Computed properties of Cd5ZnSSe5 (Pm)

The starting structure is that of CdSe (F-43m), with 1/6 of the Se replaced by S and 1/6 of the Cd replaced by Zn in one ordered arrangement.

Structure relaxed by PBE in the program VASP. Also run on that structure: the hybrid HSE06@PBE (GPAW) and mBJ (VASP). Relaxed separately: the machine-learned potential SevenNet-l3i5.

Computing times, on virtual CPUs of a shared server
Method | k-points | One run
PBE (VASP) | 3×6×3 | not given
mBJ (VASP) | 3×6×3 | not given
HSE06@PBE (GPAW) | 2×3×1 | 1.8 min on 2 CPUs
SevenNet-l3i5 | n/a | under 1 s on 1 CPU
One run is the wall time to compute the 12-atom cell from scratch, at fixed geometry with those k-points, plus any analysis of its bands, orbitals and charges, which differs between methods.

The formation energy's elemental references include the S8 molecule.

The crystal is monoclinic (Pm). Its primitive cell in extended XYZ format, in Å:
12
Lattice="0 7.4476 -0.0001 4.2811 0 0 0 -0.004 -10.5532" pbc="T T T"
S 0 2.354 -4.268
Zn 2.141 1.298 -3.579
Se 2.141 1.283 -1.091
Se 0 4.944 -0.886
Se 2.141 6.333 -4.361
Se 0 0.034 -7.994
Se 2.141 3.692 -7.819
Cd 0 0.035 -0.12
Cd 2.141 3.688 -10.49
Cd 0 4.885 -3.56
Cd 2.141 6.233 -7.033
Cd 0 2.438 -6.843

Zn has 2 S at 2.48 and 2 Se at 2.49 to 2.54 Å.

Band gap (eV): PBE gives 0.51, HSE06@PBE gives 1.33, mBJ gives 1.90
Formation energy (eV/atom): PBE gives −0.621, SevenNet-l3i5 gives −0.633
Volume per atom (Å³): PBE gives 28.04, SevenNet-l3i5 gives 28.14
Bulk modulus (GPa): SevenNet-l3i5 gives 47
Harmonic-mean electron mass (m_e): PBE gives 0.063
Harmonic-mean hole mass (m_e): PBE gives 0.17

In PBE the gap is direct; the valence edge is mainly Se p; the conduction edge is mainly Cd s and Se s.

At 0 K, SevenNet-l3i5 finds no imaginary vibration in a supercell of 24 atoms.